Relaxed structures from a DFT study of interstitial Mn in ZrO2 (P21/c)

They can include metastable forms and reference structures, such as a clean host or a free molecule. Learned potentials proposed many of the starting structures, and made any amorphous part.

A periodic cell (MnO48Zr24, charge +3, atomic moments summing to 3.8 μB), relaxed in r2SCAN:
73
Lattice="6.0144 -5.2253 -5.2696 6.0144 5.2253 -5.2696 3.4302 0 10.5104" pbc="T T T"
O 8.525 0.915 -7.054
Zr 10.198 -0.225 -6.741
Zr 7.297 -2.739 -6.394
Zr 7.33 2.412 -6.383
O 9.059 -1.76 -6.053
O 10.937 1.256 -5.345
O 11.423 -1.297 -5.15
O 6.287 -1.249 -5.204
O 6.276 3.996 -5.124
O 8.165 1.804 -4.463
O 8.109 -3.569 -4.437
Zr 9.948 2.748 -4.158
Zr 9.912 -2.355 -4.129
Zr 7.036 0.237 -3.817
Zr 12.121 0.196 -3.729
Zr 6.649 -5.024 -3.57
O 8.724 -0.854 -3.491
O 5.418 1.34 -2.798
O 5.25 -3.845 -2.674
O 10.527 1.325 -2.734
O 5.988 -1.416 -2.636
O 11.02 -1.35 -2.52
O 5.786 3.871 -2.482
O 7.637 -4.424 -1.806
Zr 4.589 -0.256 -1.764
O 7.654 0.813 -1.819
O 12.853 0.869 -1.823
O 2.577 0.832 -1.671
Zr 9.428 -0.224 -1.518
Zr 14.564 -0.214 -1.545
Zr 6.551 -2.854 -1.07
Zr 6.544 2.395 -1.102
O 8.286 -1.795 -0.853
O 8.263 3.451 -0.906
O 3.094 -1.554 -0.769
O 4.821 1.172 -0.121
O 10.067 1.269 -0.127
O 5.471 -1.302 0.046
Mn 2.75 0.11 0.05
O 10.58 -1.266 0.104
O 7.269 -3.488 0.826
O 7.203 1.769 0.797
O 12.395 1.759 0.789
Zr 9.004 -2.392 1.09
Zr 8.986 2.819 1.078
Zr 6.089 0.199 1.526
Zr 11.219 0.234 1.497
O 2.649 -0.774 1.684
O 7.816 -0.854 1.776
O 12.964 -0.843 1.81
O 7.839 4.358 1.795
O 9.708 -3.871 2.528
O 4.476 1.345 2.516
O 9.637 1.367 2.495
O 4.937 -1.348 2.706
O 10.129 -1.315 2.709
O 10.157 3.895 2.738
O 6.802 0.866 3.436
Zr 3.42 -0.184 3.742
Zr 8.542 -0.184 3.7
Zr 5.638 -2.835 4.149
Zr 5.637 2.396 4.162
O 7.373 -1.734 4.406
O 7.388 3.466 4.437
O 9.251 1.296 5.113
O 9.205 -3.939 5.174
O 4.065 1.251 5.154
O 4.547 -1.259 5.367
O 6.379 1.731 6.121
Zr 8.112 -2.401 6.284
Zr 8.081 2.828 6.337
Zr 5.194 0.183 6.781
O 6.981 -0.864 7.066

A periodic cell (MnO48Zr24, charge +1, atomic moments summing to 2 μB), relaxed in r2SCAN:
73
Lattice="6.0144 -5.2253 -5.2696 6.0144 5.2253 -5.2696 3.4302 0 10.5104" pbc="T T T"
O 8.51 0.875 -7.069
Zr 10.221 -0.219 -6.759
Zr 7.313 -2.823 -6.355
Zr 7.312 2.373 -6.384
O 9.067 -1.758 -6.071
O 10.927 1.272 -5.363
O 6.272 -1.273 -5.189
O 11.426 -1.257 -5.156
O 6.223 3.934 -5.14
O 8.133 1.759 -4.476
O 8.128 -3.544 -4.443
Zr 9.891 -2.374 -4.165
Zr 9.891 2.822 -4.196
Zr 6.98 0.216 -3.793
Zr 12.094 0.222 -3.741
Zr 6.734 -5.028 -3.635
O 8.695 -0.872 -3.483
O 5.404 1.347 -2.794
O 10.512 1.351 -2.755
O 5.255 -3.843 -2.69
O 5.932 -1.387 -2.595
O 11.003 -1.35 -2.531
O 5.782 3.875 -2.49
O 7.646 -4.382 -1.814
O 7.675 0.845 -1.832
O 12.834 0.872 -1.823
O 2.608 0.863 -1.75
Zr 4.454 -0.199 -1.65
Zr 9.42 -0.221 -1.538
Zr 14.556 -0.219 -1.541
Zr 6.51 -2.832 -1.099
Zr 6.532 2.4 -1.116
O 8.257 3.482 -0.864
O 8.263 -1.769 -0.845
O 3.056 -1.677 -0.831
O 4.958 1.291 -0.14
O 10.064 1.268 -0.136
Mn 2.593 0.004 -0.003
O 5.474 -1.286 0.056
O 10.567 -1.269 0.096
O 7.259 -3.485 0.818
O 7.257 1.758 0.804
O 12.371 1.761 0.799
Zr 8.993 -2.398 1.089
Zr 8.988 2.833 1.084
Zr 6.073 0.217 1.499
Zr 11.21 0.22 1.498
O 2.567 -0.862 1.74
O 7.798 -0.871 1.779
O 12.951 -0.853 1.796
O 7.817 4.36 1.802
O 9.678 -3.898 2.526
O 4.472 1.34 2.496
O 9.628 1.348 2.49
O 10.119 -1.353 2.716
O 4.939 -1.329 2.702
O 10.143 3.883 2.734
O 6.801 0.867 3.425
Zr 3.398 -0.193 3.722
Zr 8.538 -0.223 3.7
Zr 5.622 -2.83 4.141
Zr 5.628 2.389 4.145
O 7.354 -1.738 4.412
O 7.356 3.469 4.426
O 4.05 1.256 5.138
O 9.208 1.257 5.114
O 9.144 -3.94 5.17
O 4.551 -1.256 5.361
O 6.362 1.736 6.09
Zr 8.107 -2.395 6.326
Zr 8.082 2.823 6.345
Zr 5.202 0.189 6.776
O 6.965 -0.853 7.049

A periodic cell (MnO48Zr24, charge +1, atomic moments summing to 3.8 μB), relaxed in r2SCAN:
73
Lattice="6.0144 -5.2253 -5.2696 6.0144 5.2253 -5.2696 3.4302 0 10.5104" pbc="T T T"
O 8.5 0.838 -7.07
Zr 10.222 -0.224 -6.765
Zr 7.308 -2.768 -6.385
Zr 7.344 2.38 -6.393
O 9.07 -1.758 -6.083
O 10.925 1.256 -5.357
O 6.276 -1.258 -5.195
O 11.415 -1.269 -5.155
O 6.271 3.956 -5.145
O 8.13 1.757 -4.468
O 8.08 -3.46 -4.404
Zr 9.858 -2.381 -4.157
Zr 9.893 2.767 -4.167
Zr 6.98 0.222 -3.786
Zr 12.095 0.201 -3.74
Zr 6.751 -5.016 -3.593
O 8.702 -0.838 -3.481
O 5.398 1.35 -2.791
O 5.253 -3.844 -2.69
O 10.515 1.332 -2.746
O 5.934 -1.385 -2.593
O 10.997 -1.354 -2.528
O 5.789 3.873 -2.491
O 7.641 -4.387 -1.776
O 2.556 0.895 -1.824
O 7.669 0.852 -1.821
O 12.83 0.854 -1.816
Zr 4.436 -0.212 -1.691
Zr 9.412 -0.222 -1.534
Zr 14.563 -0.218 -1.546
Zr 6.497 -2.832 -1.088
Zr 6.515 2.398 -1.1
O 3.103 -1.762 -0.874
O 8.245 -1.765 -0.844
O 8.238 3.475 -0.837
O 4.912 1.267 -0.136
O 10.068 1.268 -0.133
Mn 2.59 0.004 -0.004
O 5.422 -1.276 0.075
O 10.562 -1.269 0.093
O 7.237 -3.471 0.831
O 7.239 1.757 0.811
O 12.387 1.761 0.802
Zr 8.979 -2.394 1.083
Zr 8.989 2.832 1.084
Zr 6.067 0.216 1.506
Zr 11.219 0.22 1.494
O 2.617 -0.896 1.812
O 7.8 -0.855 1.775
O 12.961 -0.855 1.782
O 7.819 4.36 1.799
O 9.653 -3.874 2.513
O 4.467 1.332 2.502
O 9.634 1.353 2.487
O 4.964 -1.353 2.716
O 10.116 -1.333 2.706
O 10.149 3.892 2.728
O 6.797 0.864 3.43
Zr 3.404 -0.22 3.732
Zr 8.535 -0.202 3.699
Zr 5.637 -2.833 4.146
Zr 5.627 2.392 4.145
O 7.379 -1.756 4.397
O 7.376 3.467 4.418
O 4.05 1.261 5.143
O 9.217 1.267 5.114
O 9.195 -3.951 5.153
O 4.551 -1.263 5.356
O 6.378 1.747 6.065
Zr 8.12 -2.396 6.316
Zr 8.101 2.825 6.329
Zr 5.198 0.218 6.767
O 6.975 -0.842 7.005

A periodic cell (MnO48Zr24, charge -1, atomic moments summing to 2 μB), relaxed in r2SCAN:
73
Lattice="6.0144 -5.2253 -5.2696 6.0144 5.2253 -5.2696 3.4302 0 10.5104" pbc="T T T"
O 8.479 0.789 -7.075
Zr 10.257 -0.209 -6.806
Zr 7.334 -2.82 -6.388
Zr 7.361 2.379 -6.38
O 9.099 -1.772 -6.113
O 10.949 1.251 -5.404
O 6.263 -1.25 -5.207
O 11.446 -1.235 -5.188
O 6.229 3.95 -5.173
O 8.083 1.779 -4.476
O 7.994 -3.346 -4.337
Zr 9.842 -2.277 -4.172
Zr 12.079 0.247 -3.766
Zr 6.924 0.251 -3.775
Zr 6.809 -5.019 -3.714
O 8.687 -0.749 -3.498
O 5.345 1.347 -2.763
O 10.529 1.37 -2.767
O 5.27 -3.871 -2.742
O 5.886 -1.376 -2.615
O 10.999 -1.324 -2.536
O 5.788 3.864 -2.523
O 7.645 -4.44 -1.819
O 2.504 0.844 -1.76
O 7.659 0.865 -1.823
O 12.842 0.879 -1.839
Zr 4.298 -0.262 -1.577
Zr 9.405 -0.192 -1.561
Zr 14.555 -0.231 -1.561
Zr 6.513 -2.84 -1.167
Zr 6.473 2.38 -1.101
O 3.141 -1.901 -0.967
O 8.302 -1.8 -0.909
O 8.218 3.451 -0.834
O 4.87 1.288 -0.12
O 10.057 1.264 -0.137
O 5.623 -1.357 0.001
O 10.564 -1.268 0.087
O 7.282 -3.516 0.771
Mn 3.372 0.382 0.778
O 7.213 1.738 0.797
O 12.386 1.744 0.8
Zr 3.892 -2.333 0.993
Zr 8.978 -2.398 1.062
Zr 8.945 2.809 1.093
Zr 5.998 0.166 1.502
Zr 11.215 0.21 1.495
O 2.515 -0.974 1.814
O 7.793 -0.914 1.786
O 12.953 -0.859 1.757
O 7.792 4.347 1.794
O 9.638 -3.887 2.49
O 9.621 1.332 2.485
O 4.416 1.366 2.501
O 10.125 -1.362 2.704
O 10.119 3.873 2.727
O 4.961 -1.34 2.779
O 6.785 0.863 3.429
Zr 8.528 -0.223 3.686
Zr 3.376 -0.249 3.769
Zr 5.62 -2.84 4.141
Zr 5.618 2.389 4.135
O 7.355 -1.746 4.413
O 7.347 3.47 4.41
O 9.181 -3.956 5.105
O 4.059 1.236 5.135
O 9.172 1.265 5.113
O 4.517 -1.287 5.386
O 6.352 1.753 6.08
Zr 8.123 -2.381 6.32
Zr 8.1 2.817 6.336
Zr 5.193 0.2 6.788
O 6.929 -0.865 7.011

A periodic cell (MnO48Zr24, charge -3), relaxed in r2SCAN:
73
Lattice="6.0144 -5.2253 -5.2696 6.0144 5.2253 -5.2696 3.4302 0 10.5104" pbc="T T T"
O 8.456 0.828 -7.038
Zr 10.264 -0.211 -6.766
Zr 7.358 2.436 -6.395
Zr 7.373 -2.83 -6.293
O 9.157 -1.818 -6.181
O 10.916 1.28 -5.361
O 6.293 -1.176 -5.196
O 11.488 -1.243 -5.197
O 6.238 3.994 -5.185
O 8.263 -3.719 -4.582
O 8.081 1.885 -4.47
Zr 9.811 -2.413 -4.18
Zr 12.064 0.238 -3.788
Zr 6.903 0.37 -3.788
Mn 7.385 -2.197 -3.727
Zr 6.859 -4.891 -3.642
O 8.726 -0.647 -3.623
O 5.295 1.395 -2.771
O 10.495 1.374 -2.764
O 5.12 -3.951 -2.679
O 5.946 -1.307 -2.612
O 11.01 -1.322 -2.541
O 5.813 3.875 -2.547
O 2.545 0.841 -1.871
O 7.646 0.889 -1.851
O 12.827 0.87 -1.864
O 7.591 -4.579 -1.641
Zr 4.274 -0.217 -1.595
Zr 9.381 -0.24 -1.605
Zr 14.577 -0.22 -1.588
Zr 6.576 -2.839 -1.191
Zr 6.467 2.421 -1.123
O 3.087 -1.733 -0.866
O 8.285 3.387 -0.867
O 8.171 -1.619 -0.699
O 10.057 1.232 -0.162
O 4.959 1.253 -0.158
O 5.402 -1.256 0.063
O 10.562 -1.286 0.074
O 7.265 -3.484 0.82
O 7.25 1.738 0.8
O 12.372 1.709 0.78
Zr 3.846 -2.351 1.077
Zr 8.985 -2.391 1.1
Zr 8.979 2.826 1.056
Zr 6.061 0.219 1.489
Zr 11.201 0.205 1.497
O 2.668 -0.854 1.821
O 7.78 -0.878 1.834
O 12.918 -0.87 1.776
O 7.8 4.34 1.753
O 9.637 -3.912 2.47
O 4.528 1.293 2.521
O 9.622 1.352 2.468
O 5.016 -1.359 2.719
O 10.114 -1.347 2.689
O 10.14 3.877 2.69
O 6.839 0.894 3.423
Zr 3.399 -0.244 3.708
Zr 8.546 -0.217 3.701
Zr 5.644 -2.855 4.141
Zr 5.613 2.396 4.117
O 7.365 -1.739 4.416
O 7.338 3.508 4.402
O 9.108 -3.988 5.056
O 4.044 1.278 5.119
O 9.186 1.336 5.09
O 4.551 -1.269 5.346
O 6.389 1.747 6.027
Zr 8.195 -2.453 6.322
Zr 8.11 2.894 6.319
Zr 5.235 0.232 6.766
O 6.964 -0.874 7.032

A periodic cell (MnO48Zr24, charge +5, atomic moments summing to 2 μB), relaxed in r2SCAN:
73
Lattice="6.0144 -5.2253 -5.2696 6.0144 5.2253 -5.2696 3.4302 0 10.5104" pbc="T T T"
O 8.509 0.902 -7.02
Zr 10.185 -0.236 -6.745
Zr 7.331 2.438 -6.374
O 9.078 -1.847 -6.088
O 10.96 1.233 -5.343
O 11.408 -1.349 -5.171
O 6.286 -1.229 -5.209
O 6.321 4.04 -5.152
O 8.105 -3.585 -4.435
O 8.17 1.857 -4.449
Zr 9.99 2.721 -4.184
Zr 9.909 -2.327 -4.092
Zr 7.049 0.269 -3.816
Zr 12.13 0.181 -3.73
Zr 6.604 -5.001 -3.596
O 8.735 -0.828 -3.526
O 5.234 -3.843 -2.664
O 6.03 -1.443 -2.67
O 5.384 1.341 -2.717
O 10.543 1.329 -2.736
O 11.024 -1.333 -2.515
O 5.795 3.886 -2.51
O 7.667 -4.439 -1.862
Zr 4.637 -0.347 -1.81
O 7.664 0.816 -1.842
O 12.864 0.877 -1.837
Zr 14.575 -0.205 -1.557
O 2.433 0.73 -1.566
Zr 9.435 -0.211 -1.514
Zr 6.637 2.467 -1.162
Zr 6.587 -2.873 -1.072
O 8.308 3.455 -0.962
O 8.314 -1.803 -0.863
O 3.133 -1.496 -0.754
O 10.047 1.271 -0.12
O 5.54 -1.322 0.031
O 4.455 0.965 0.012
O 10.593 -1.259 0.109
Mn 2.861 0.202 0.06
O 7.084 1.755 0.732
O 7.312 -3.531 0.798
O 12.373 1.769 0.787
Zr 9.016 -2.391 1.087
Zr 8.979 2.8 1.084
Zr 11.216 0.235 1.506
O 2.669 -0.722 1.55
Zr 6.118 0.155 1.585
O 7.817 -0.868 1.804
O 12.971 -0.82 1.808
O 7.83 4.321 1.794
O 9.719 -3.87 2.522
O 9.617 1.377 2.509
O 4.489 1.369 2.551
O 4.894 -1.332 2.694
O 10.123 -1.299 2.708
O 10.162 3.888 2.717
O 6.806 0.868 3.456
Zr 8.552 -0.166 3.726
Zr 3.46 -0.124 3.761
Zr 5.631 -2.839 4.146
Zr 10.68 -2.691 4.115
Zr 5.653 2.43 4.178
O 7.356 -1.719 4.411
O 7.411 3.467 4.455
O 9.26 1.325 5.147
O 9.186 -3.912 5.173
O 4.095 1.258 5.167
O 4.525 -1.263 5.368
O 6.382 1.736 6.175
Zr 8.094 -2.413 6.263
Zr 8.076 2.827 6.35
Zr 5.173 0.16 6.76
O 6.977 -0.868 7.083

A periodic cell (MnO48Zr24, charge +5, atomic moments summing to 3.7 μB), relaxed in r2SCAN:
73
Lattice="6.0144 -5.2253 -5.2696 6.0144 5.2253 -5.2696 3.4302 0 10.5104" pbc="T T T"
O 8.523 0.92 -7.052
Zr 10.19 -0.228 -6.742
Zr 7.339 2.426 -6.379
O 9.062 -1.776 -6.054
O 10.949 1.235 -5.337
O 11.414 -1.351 -5.164
O 6.283 -1.238 -5.215
O 6.327 4.035 -5.146
O 8.169 1.831 -4.455
O 8.099 -3.585 -4.446
Zr 9.962 2.739 -4.158
Zr 9.894 -2.339 -4.103
Zr 7.045 0.249 -3.818
Zr 12.103 0.173 -3.735
Zr 6.641 -5.009 -3.572
O 8.721 -0.848 -3.49
O 5.408 1.345 -2.751
O 5.245 -3.842 -2.673
O 6.005 -1.43 -2.66
O 10.536 1.326 -2.725
O 11.022 -1.332 -2.517
O 5.79 3.884 -2.502
O 7.642 -4.431 -1.803
Zr 4.592 -0.299 -1.824
O 7.659 0.816 -1.823
O 12.871 0.886 -1.833
O 2.537 0.8 -1.652
Zr 14.604 -0.199 -1.557
Zr 9.427 -0.219 -1.511
Zr 6.615 2.457 -1.151
Zr 6.552 -2.853 -1.069
O 8.294 3.443 -0.941
O 8.291 -1.798 -0.842
O 3.113 -1.507 -0.749
O 10.048 1.27 -0.112
O 5.508 -1.325 0.042
O 4.495 0.984 -0.005
O 10.59 -1.262 0.1
Mn 2.839 0.165 0.052
O 7.292 -3.515 0.839
O 12.397 1.75 0.768
O 7.1 1.75 0.756
Zr 9.022 -2.395 1.09
Zr 8.984 2.803 1.085
Zr 11.217 0.233 1.502
O 2.69 -0.724 1.645
Zr 6.078 0.154 1.568
O 7.809 -0.868 1.796
O 12.964 -0.841 1.798
O 7.824 4.334 1.79
O 9.713 -3.875 2.524
O 9.621 1.369 2.502
O 4.492 1.368 2.559
O 4.93 -1.34 2.71
O 10.131 -1.309 2.699
O 10.157 3.885 2.716
O 6.819 0.87 3.454
Zr 8.572 -0.17 3.712
Zr 3.439 -0.142 3.745
Zr 10.726 -2.72 4.103
Zr 5.609 -2.829 4.153
Zr 5.636 2.418 4.173
O 7.356 -1.726 4.385
O 7.406 3.486 4.432
O 9.259 1.322 5.129
O 9.203 -3.921 5.167
O 4.082 1.259 5.169
O 4.527 -1.265 5.369
O 6.394 1.737 6.132
Zr 8.126 -2.421 6.269
Zr 8.093 2.825 6.342
Zr 5.185 0.177 6.769
O 6.975 -0.881 7.042

A periodic cell (MnO48Zr24, charge -2, atomic moments summing to 1.1 μB), relaxed in r2SCAN:
73
Lattice="6.0144 -5.2253 -5.2696 6.0144 5.2253 -5.2696 3.4302 0 10.5104" pbc="T T T"
O 8.475 0.776 -7.081
Zr 10.266 -0.207 -6.816
Zr 7.34 -2.824 -6.393
Zr 7.348 2.364 -6.39
O 9.103 -1.761 -6.121
O 10.944 1.255 -5.409
O 6.268 -1.254 -5.196
O 11.449 -1.231 -5.188
O 6.235 3.932 -5.193
O 8.077 1.758 -4.494
O 8.023 -3.356 -4.38
Zr 9.853 -2.277 -4.172
Zr 6.91 0.251 -3.762
Zr 12.073 0.258 -3.764
O 8.667 -0.767 -3.488
O 10.518 1.368 -2.772
O 5.265 -3.867 -2.748
O 5.335 1.347 -2.746
O 5.859 -1.357 -2.599
O 11 -1.299 -2.531
O 5.78 3.859 -2.524
O 7.633 -4.417 -1.828
O 2.488 0.854 -1.803
O 7.66 0.87 -1.825
O 12.842 0.881 -1.84
Zr 9.404 -0.19 -1.563
Zr 14.556 -0.229 -1.564
Zr 4.244 -0.255 -1.519
Zr 6.501 -2.836 -1.173
Zr 6.479 2.388 -1.091
O 3.141 -1.94 -1.007
O 8.298 -1.795 -0.912
O 8.204 3.454 -0.816
O 4.841 1.291 -0.095
O 10.054 1.26 -0.137
O 5.62 -1.344 -0.005
O 10.564 -1.263 0.085
O 7.27 -3.504 0.772
O 7.218 1.733 0.797
O 12.388 1.738 0.807
Zr 3.878 -2.303 0.972
Mn 3.4 0.406 0.975
Zr 8.982 -2.411 1.052
Zr 8.944 2.834 1.065
Zr 0.828 0.193 1.534
Zr 6.006 0.161 1.515
Zr 11.209 0.212 1.494
O 7.809 -0.917 1.786
O 12.948 -0.864 1.752
O 7.781 4.349 1.801
O 2.472 -1.05 1.868
O 9.625 -3.889 2.486
O 9.621 1.336 2.482
O 4.469 1.415 2.521
O 10.134 -1.367 2.703
O 10.116 3.875 2.712
O 5.035 -1.376 2.765
O 6.806 0.864 3.44
Zr 3.392 -0.233 3.657
Zr 8.53 -0.234 3.684
Zr 5.616 -2.839 4.142
Zr 5.619 2.388 4.142
O 7.37 -1.755 4.416
O 7.346 3.478 4.415
O 9.189 -3.959 5.095
O 4.06 1.254 5.149
O 9.162 1.256 5.117
O 4.543 -1.294 5.365
O 6.362 1.751 6.074
Zr 8.117 -2.376 6.332
Zr 8.104 2.818 6.34
Zr 5.184 0.198 6.762
O 6.924 -0.861 7.013

A periodic cell (MnO48Zr24, atomic moments summing to 1.2 μB), relaxed in r2SCAN:
73
Lattice="6.0144 -5.2253 -5.2696 6.0144 5.2253 -5.2696 3.4302 0 10.5104" pbc="T T T"
O 8.517 0.897 -7.065
Zr 10.244 -0.21 -6.779
Zr 7.328 -2.832 -6.353
Zr 7.326 2.404 -6.355
O 9.079 -1.746 -6.078
O 10.927 1.273 -5.373
O 6.27 -1.264 -5.201
O 11.438 -1.248 -5.167
O 6.132 3.892 -5.143
O 8.125 1.795 -4.458
O 8.088 -3.422 -4.378
Zr 9.881 -2.352 -4.162
Zr 6.98 0.228 -3.799
Zr 12.085 0.234 -3.747
O 8.72 -0.805 -3.499
O 5.401 1.335 -2.792
O 10.521 1.364 -2.751
O 5.258 -3.863 -2.717
O 5.96 -1.407 -2.628
O 11.002 -1.347 -2.533
O 5.774 3.851 -2.498
O 7.635 -4.419 -1.804
O 7.664 0.838 -1.821
O 12.834 0.873 -1.831
Zr 4.445 -0.243 -1.675
O 2.636 0.893 -1.739
Zr 9.415 -0.216 -1.543
Zr 14.545 -0.233 -1.539
Zr 6.517 -2.854 -1.136
Zr 6.505 2.388 -1.114
O 8.288 -1.794 -0.874
O 8.245 3.449 -0.862
O 3.034 -1.618 -0.782
O 4.894 1.27 -0.118
O 10.056 1.265 -0.132
O 5.549 -1.314 0.032
O 10.564 -1.269 0.1
Mn 2.818 0.169 0.118
O 7.268 -3.499 0.806
O 12.378 1.743 0.787
O 7.226 1.752 0.804
Zr 3.895 -2.36 1.053
Zr 8.989 -2.402 1.082
Zr 8.966 2.819 1.088
Zr 6.046 0.197 1.499
Zr 11.206 0.225 1.506
Zr 0.763 0.153 1.556
O 7.802 -0.873 1.769
O 12.929 -0.865 1.801
O 2.595 -0.844 1.79
O 7.809 4.352 1.799
O 9.68 -3.904 2.522
O 4.456 1.341 2.504
O 9.625 1.349 2.492
O 10.12 -1.357 2.715
O 4.957 -1.323 2.712
O 10.137 3.883 2.741
O 6.799 0.866 3.42
Zr 3.375 -0.206 3.739
Zr 8.537 -0.223 3.695
Zr 5.624 -2.834 4.143
Zr 5.612 2.378 4.141
O 7.353 -1.741 4.406
O 7.312 3.471 4.424
O 9.134 -3.944 5.135
O 4.043 1.245 5.148
O 9.211 1.253 5.111
O 4.537 -1.27 5.373
O 6.355 1.707 6.078
Zr 8.133 -2.419 6.315
Zr 8.06 2.809 6.356
Zr 5.197 0.177 6.789
O 6.947 -0.897 7.045

A periodic cell (MnO48Zr24, atomic moments summing to 3 μB), relaxed in r2SCAN:
73
Lattice="6.0144 -5.2253 -5.2696 6.0144 5.2253 -5.2696 3.4302 0 10.5104" pbc="T T T"
O 8.503 0.852 -7.066
Zr 10.24 -0.221 -6.781
Zr 7.348 2.401 -6.375
Zr 7.333 -2.848 -6.337
O 9.081 -1.747 -6.069
O 10.927 1.259 -5.362
O 6.264 -1.256 -5.2
O 11.434 -1.255 -5.158
O 6.19 3.904 -5.146
O 8.13 1.758 -4.468
O 8.048 -3.353 -4.326
Zr 9.868 -2.344 -4.151
Zr 9.89 2.785 -4.178
Zr 6.973 0.216 -3.801
Zr 6.786 -5.028 -3.696
Zr 12.1 0.217 -3.74
O 8.727 -0.786 -3.485
O 5.416 1.35 -2.808
O 5.259 -3.857 -2.701
O 10.519 1.341 -2.742
O 5.947 -1.401 -2.615
O 10.999 -1.348 -2.53
O 5.785 3.863 -2.499
O 2.637 0.922 -1.864
O 7.637 -4.406 -1.789
O 7.657 0.842 -1.809
O 12.833 0.86 -1.821
Zr 4.41 -0.214 -1.739
Zr 9.407 -0.216 -1.528
Zr 14.573 -0.228 -1.539
Zr 6.499 -2.841 -1.113
Zr 6.5 2.397 -1.109
O 8.262 -1.783 -0.859
O 3.081 -1.713 -0.822
O 8.231 3.457 -0.835
O 4.876 1.269 -0.125
O 10.054 1.263 -0.13
O 5.439 -1.276 0.064
O 10.562 -1.274 0.096
Mn 2.84 0.175 0.126
O 7.247 -3.475 0.823
O 7.221 1.757 0.811
O 12.367 1.756 0.802
Zr 8.99 -2.403 1.091
Zr 8.979 2.825 1.09
Zr 6.064 0.205 1.506
Zr 11.208 0.213 1.506
O 2.604 -0.941 1.837
O 7.805 -0.859 1.765
O 12.941 -0.862 1.785
O 7.818 4.356 1.797
O 9.652 -3.903 2.523
O 4.455 1.334 2.501
O 9.628 1.347 2.49
O 10.115 -1.365 2.71
O 4.968 -1.344 2.713
O 10.153 3.884 2.725
O 6.799 0.856 3.42
Zr 3.384 -0.225 3.734
Zr 8.552 -0.22 3.701
Zr 5.622 2.381 4.136
Zr 5.634 -2.837 4.151
O 7.365 -1.751 4.393
O 7.344 3.468 4.408
O 4.042 1.255 5.146
O 9.215 1.261 5.105
O 9.099 -3.936 5.156
O 4.534 -1.27 5.356
O 6.372 1.726 6.041
Zr 8.132 -2.42 6.315
Zr 8.086 2.823 6.333
Zr 5.194 0.214 6.773
O 6.952 -0.873 6.991

A periodic cell (MnO48Zr24, charge +2, atomic moments summing to 2.9 μB), relaxed in r2SCAN:
73
Lattice="6.0144 -5.2253 -5.2696 6.0144 5.2253 -5.2696 3.4302 0 10.5104" pbc="T T T"
O 8.523 0.885 -7.059
Zr 10.225 -0.22 -6.757
Zr 7.301 -2.753 -6.379
Zr 7.321 2.382 -6.381
O 9.076 -1.766 -6.078
O 10.938 1.27 -5.355
O 6.29 -1.267 -5.185
O 11.429 -1.265 -5.156
O 6.26 3.958 -5.138
O 8.141 -3.563 -4.458
O 8.152 1.771 -4.461
Zr 9.908 -2.378 -4.158
Zr 9.928 2.757 -4.161
Zr 7.004 0.223 -3.784
Zr 12.117 0.204 -3.736
Zr 6.718 -5.021 -3.61
O 8.707 -0.878 -3.482
O 5.412 1.35 -2.781
O 5.265 -3.838 -2.685
O 10.53 1.327 -2.744
O 5.95 -1.385 -2.587
O 11.018 -1.353 -2.525
O 5.801 3.879 -2.49
O 7.656 -4.387 -1.814
O 7.687 0.844 -1.827
O 12.851 0.868 -1.818
Zr 4.497 -0.202 -1.663
O 2.552 0.82 -1.694
Zr 9.433 -0.226 -1.529
Zr 14.567 -0.216 -1.541
Zr 6.528 -2.835 -1.085
Zr 6.547 2.404 -1.106
O 8.273 3.481 -0.878
O 8.267 -1.767 -0.837
O 3.072 -1.654 -0.809
O 4.949 1.271 -0.131
O 10.081 1.271 -0.131
Mn 2.603 0.005 0.001
O 5.444 -1.279 0.072
O 10.576 -1.267 0.102
O 7.264 -3.48 0.824
O 7.261 1.763 0.805
O 12.394 1.767 0.805
Zr 8.999 -2.391 1.09
Zr 9.004 2.831 1.082
Zr 6.091 0.22 1.512
Zr 11.224 0.23 1.499
O 2.649 -0.815 1.693
O 7.809 -0.862 1.787
O 12.968 -0.844 1.8
O 7.837 4.362 1.801
O 9.698 -3.871 2.525
O 4.488 1.341 2.504
O 9.641 1.357 2.495
O 4.947 -1.35 2.715
O 10.128 -1.322 2.715
O 10.155 3.888 2.737
O 6.808 0.869 3.437
Zr 3.426 -0.184 3.732
Zr 8.541 -0.2 3.707
Zr 5.645 -2.831 4.149
Zr 5.639 2.398 4.158
O 7.378 -1.739 4.416
O 7.38 3.468 4.435
O 4.064 1.258 5.145
O 9.231 1.268 5.125
O 9.202 -3.943 5.166
O 4.565 -1.254 5.365
O 6.373 1.744 6.116
Zr 8.116 -2.387 6.324
Zr 8.095 2.826 6.346
Zr 5.204 0.187 6.778
O 6.986 -0.839 7.056
